Relaxed structures: NbVMo6

In NbVMo6, one Nb atom in 4 was replaced by Ti, Zr or Ta. All runs used one cell of 32 atoms, in which the atoms and the lattice relaxed.

NbVMo6 (P4/mmm), relaxed in PBEsol:
{"group": "P4/mmm", "cell": {"a": 4.419, "c": 6.252}, "sites": [["Mo", "1b", 0, 0, 0.5], ["Mo", "1c", 0.5, 0.5, 0], ["Mo", "4i", 0, 0.5, 0.2545], ["Nb", "1a", 0, 0, 0], ["V", "1d", 0.5, 0.5, 0.5]]}

NbVMo6 (P4/mmm), relaxed in r2SCAN+SOC:
{"group": "P4/mmm", "cell": {"a": 4.45, "c": 6.296}, "sites": [["Mo", "1b", 0, 0, 0.5], ["Mo", "1c", 0.5, 0.5, 0], ["Mo", "4i", 0, 0.5, 0.2546], ["Nb", "1a", 0, 0, 0], ["V", "1d", 0.5, 0.5, 0.5]]}

NbVMo6 (P4/mmm), relaxed in HSE06:
{"group": "P4/mmm", "cell": {"a": 4.426, "c": 6.263}, "sites": [["Mo", "1b", 0, 0, 0.5], ["Mo", "1c", 0.5, 0.5, 0], ["Mo", "4i", 0, 0.5, 0.2548], ["Nb", "1a", 0, 0, 0], ["V", "1d", 0.5, 0.5, 0.5]]}

NbVMo6 (P4/mmm), relaxed in HSE12s:
{"group": "P4/mmm", "cell": {"a": 4.419, "c": 6.253}, "sites": [["Mo", "1b", 0, 0, 0.5], ["Mo", "1c", 0.5, 0.5, 0], ["Mo", "4i", 0, 0.5, 0.255], ["Nb", "1a", 0, 0, 0], ["V", "1d", 0.5, 0.5, 0.5]]}

Ti substituting for Nb in NbVMo6 (P4/mmm), 1 in 4, relaxed in r2SCAN:
{"group": "I4/mmm", "cell": {"a": 8.886, "c": 12.574}, "sites": [["Mo", "4d", 0, 0.5, 0.25], ["Mo", "4e", 0, 0, 0.2487], ["Mo", "8h", 0.2485, 0.2485, 0], ["Mo", "16n", 0, 0.2497, 0.1271], ["Mo", "16n", 0, 0.2498, 0.3728], ["Nb", "2b", 0, 0, 0.5], ["Nb", "4c", 0, 0.5, 0], ["Ti", "2a", 0, 0, 0], ["V", "8f", 0.25, 0.25, 0.25]]}

Ti substituting for Nb in NbVMo6 (P4/mmm), 1 in 4, relaxed in PBEsol:
{"group": "I4/mmm", "cell": {"a": 8.825, "c": 12.486}, "sites": [["Mo", "4d", 0, 0.5, 0.25], ["Mo", "4e", 0, 0, 0.2487], ["Mo", "8h", 0.2486, 0.2486, 0], ["Mo", "16n", 0, 0.2496, 0.127], ["Mo", "16n", 0, 0.2498, 0.3728], ["Nb", "2b", 0, 0, 0.5], ["Nb", "4c", 0, 0.5, 0], ["Ti", "2a", 0, 0, 0], ["V", "8f", 0.25, 0.25, 0.25]]}

Ti substituting for Nb in NbVMo6 (P4/mmm), 1 in 4, relaxed in r2SCAN+SOC:
{"group": "I4/mmm", "cell": {"a": 8.887, "c": 12.575}, "sites": [["Mo", "4d", 0, 0.5, 0.25], ["Mo", "4e", 0, 0, 0.2487], ["Mo", "8h", 0.2485, 0.2485, 0], ["Mo", "16n", 0, 0.2497, 0.1271], ["Mo", "16n", 0, 0.2498, 0.3728], ["Nb", "2b", 0, 0, 0.5], ["Nb", "4c", 0, 0.5, 0], ["Ti", "2a", 0, 0, 0], ["V", "8f", 0.25, 0.25, 0.25]]}

Ti substituting for Nb in NbVMo6 (P4/mmm), 1 in 4, relaxed in HSE06:
{"group": "I4/mmm", "cell": {"a": 8.839, "c": 12.51}, "sites": [["Mo", "4d", 0, 0.5, 0.25], ["Mo", "4e", 0, 0, 0.2487], ["Mo", "8h", 0.2485, 0.2485, 0], ["Mo", "16n", 0, 0.2498, 0.1273], ["Mo", "16n", 0, 0.2498, 0.3726], ["Nb", "2b", 0, 0, 0.5], ["Nb", "4c", 0, 0.5, 0], ["Ti", "2a", 0, 0, 0], ["V", "8f", 0.25, 0.25, 0.25]]}

Ti substituting for Nb in NbVMo6 (P4/mmm), 1 in 4, relaxed in HSE12s:
{"group": "I4/mmm", "cell": {"a": 8.825, "c": 12.49}, "sites": [["Mo", "4d", 0, 0.5, 0.25], ["Mo", "4e", 0, 0, 0.2486], ["Mo", "8h", 0.2484, 0.2484, 0], ["Mo", "16n", 0, 0.2498, 0.3725], ["Mo", "16n", 0, 0.2499, 0.1274], ["Nb", "2b", 0, 0, 0.5], ["Nb", "4c", 0, 0.5, 0], ["Ti", "2a", 0, 0, 0], ["V", "8f", 0.25, 0.25, 0.25]]}

Zr substituting for Nb in NbVMo6 (P4/mmm), 1 in 4, relaxed in r2SCAN:
{"group": "I4/mmm", "cell": {"a": 8.916, "c": 12.62}, "sites": [["Mo", "4d", 0, 0.5, 0.25], ["Mo", "4e", 0, 0, 0.2505], ["Mo", "8h", 0.2495, 0.2495, 0.5], ["Mo", "16n", 0, 0.2494, 0.3731], ["Mo", "16n", 0, 0.2525, 0.1287], ["Nb", "2b", 0, 0, 0.5], ["Nb", "4c", 0, 0.5, 0], ["V", "8f", 0.25, 0.25, 0.25], ["Zr", "2a", 0, 0, 0]]}

Zr substituting for Nb in NbVMo6 (P4/mmm), 1 in 4, relaxed in PBEsol:
{"group": "I4/mmm", "cell": {"a": 8.853, "c": 12.529}, "sites": [["Mo", "4d", 0, 0.5, 0.25], ["Mo", "4e", 0, 0, 0.2506], ["Mo", "8h", 0.2494, 0.2494, 0.5], ["Mo", "16n", 0, 0.2495, 0.3731], ["Mo", "16n", 0, 0.2523, 0.1286], ["Nb", "2b", 0, 0, 0.5], ["Nb", "4c", 0, 0.5, 0], ["V", "8f", 0.25, 0.25, 0.25], ["Zr", "2a", 0, 0, 0]]}

Zr substituting for Nb in NbVMo6 (P4/mmm), 1 in 4, relaxed in r2SCAN+SOC:
{"group": "I4/mmm", "cell": {"a": 8.916, "c": 12.621}, "sites": [["Mo", "4d", 0, 0.5, 0.25], ["Mo", "4e", 0, 0, 0.2505], ["Mo", "8h", 0.2495, 0.2495, 0.5], ["Mo", "16n", 0, 0.2494, 0.3731], ["Mo", "16n", 0, 0.2525, 0.1287], ["Nb", "2b", 0, 0, 0.5], ["Nb", "4c", 0, 0.5, 0], ["V", "8f", 0.25, 0.25, 0.25], ["Zr", "2a", 0, 0, 0]]}

Zr substituting for Nb in NbVMo6 (P4/mmm), 1 in 4, relaxed in HSE06:
{"group": "I4/mmm", "cell": {"a": 8.869, "c": 12.557}, "sites": [["Mo", "4d", 0, 0.5, 0.25], ["Mo", "4e", 0, 0, 0.2505], ["Mo", "8h", 0.2495, 0.2495, 0.5], ["Mo", "16n", 0, 0.2493, 0.3731], ["Mo", "16n", 0, 0.2526, 0.1289], ["Nb", "2b", 0, 0, 0.5], ["Nb", "4c", 0, 0.5, 0], ["V", "8f", 0.25, 0.25, 0.25], ["Zr", "2a", 0, 0, 0]]}

Zr substituting for Nb in NbVMo6 (P4/mmm), 1 in 4, relaxed in HSE12s:
{"group": "I4/mmm", "cell": {"a": 8.855, "c": 12.538}, "sites": [["Mo", "4d", 0, 0.5, 0.25], ["Mo", "4e", 0, 0, 0.2506], ["Mo", "8h", 0.2495, 0.2495, 0.5], ["Mo", "16n", 0, 0.2493, 0.373], ["Mo", "16n", 0, 0.2527, 0.1291], ["Nb", "2b", 0, 0, 0.5], ["Nb", "4c", 0, 0.5, 0], ["V", "8f", 0.25, 0.25, 0.25], ["Zr", "2a", 0, 0, 0]]}

Ta substituting for Nb in NbVMo6 (P4/mmm), 1 in 4, relaxed in r2SCAN:
{"group": "I4/mmm", "cell": {"a": 8.899, "c": 12.592}, "sites": [["Mo", "4d", 0, 0.5, 0.25], ["Mo", "4e", 0, 0, 0.2497], ["Mo", "8h", 0.2496, 0.2496, 0], ["Mo", "16n", 0, 0.2499, 0.3728], ["Mo", "16n", 0, 0.2503, 0.1274], ["Nb", "2b", 0, 0, 0.5], ["Nb", "4c", 0, 0.5, 0], ["Ta", "2a", 0, 0, 0], ["V", "8f", 0.25, 0.25, 0.25]]}

Ta substituting for Nb in NbVMo6 (P4/mmm), 1 in 4, relaxed in PBEsol:
{"group": "I4/mmm", "cell": {"a": 8.839, "c": 12.507}, "sites": [["Mo", "4d", 0, 0.5, 0.25], ["Mo", "4e", 0, 0, 0.2497], ["Mo", "8h", 0.2497, 0.2497, 0], ["Mo", "16n", 0, 0.2499, 0.3728], ["Mo", "16n", 0, 0.2504, 0.1275], ["Nb", "2b", 0, 0, 0.5], ["Nb", "4c", 0, 0.5, 0], ["Ta", "2a", 0, 0, 0], ["V", "8f", 0.25, 0.25, 0.25]]}

Ta substituting for Nb in NbVMo6 (P4/mmm), 1 in 4, relaxed in r2SCAN+SOC:
{"group": "I4/mmm", "cell": {"a": 8.899, "c": 12.593}, "sites": [["Mo", "4d", 0, 0.5, 0.25], ["Mo", "4e", 0, 0, 0.2496], ["Mo", "8h", 0.2496, 0.2496, 0], ["Mo", "16n", 0, 0.2499, 0.3728], ["Mo", "16n", 0, 0.2503, 0.1274], ["Nb", "2b", 0, 0, 0.5], ["Nb", "4c", 0, 0.5, 0], ["Ta", "2a", 0, 0, 0], ["V", "8f", 0.25, 0.25, 0.25]]}

Ta substituting for Nb in NbVMo6 (P4/mmm), 1 in 4, relaxed in HSE06:
{"group": "I4/mmm", "cell": {"a": 8.853, "c": 12.527}, "sites": [["Mo", "4d", 0, 0.5, 0.25], ["Mo", "4e", 0, 0, 0.2497], ["Mo", "8h", 0.2497, 0.2497, 0], ["Mo", "16n", 0, 0.2499, 0.3727], ["Mo", "16n", 0, 0.2505, 0.1276], ["Nb", "2b", 0, 0, 0.5], ["Nb", "4c", 0, 0.5, 0], ["Ta", "2a", 0, 0, 0], ["V", "8f", 0.25, 0.25, 0.25]]}

Ta substituting for Nb in NbVMo6 (P4/mmm), 1 in 4, relaxed in HSE12s:
{"group": "I4/mmm", "cell": {"a": 8.839, "c": 12.508}, "sites": [["Mo", "4d", 0, 0.5, 0.25], ["Mo", "4e", 0, 0, 0.2497], ["Mo", "8h", 0.2497, 0.2497, 0], ["Mo", "16n", 0, 0.2499, 0.3726], ["Mo", "16n", 0, 0.2505, 0.1277], ["Nb", "2b", 0, 0, 0.5], ["Nb", "4c", 0, 0.5, 0], ["Ta", "2a", 0, 0, 0], ["V", "8f", 0.25, 0.25, 0.25]]}
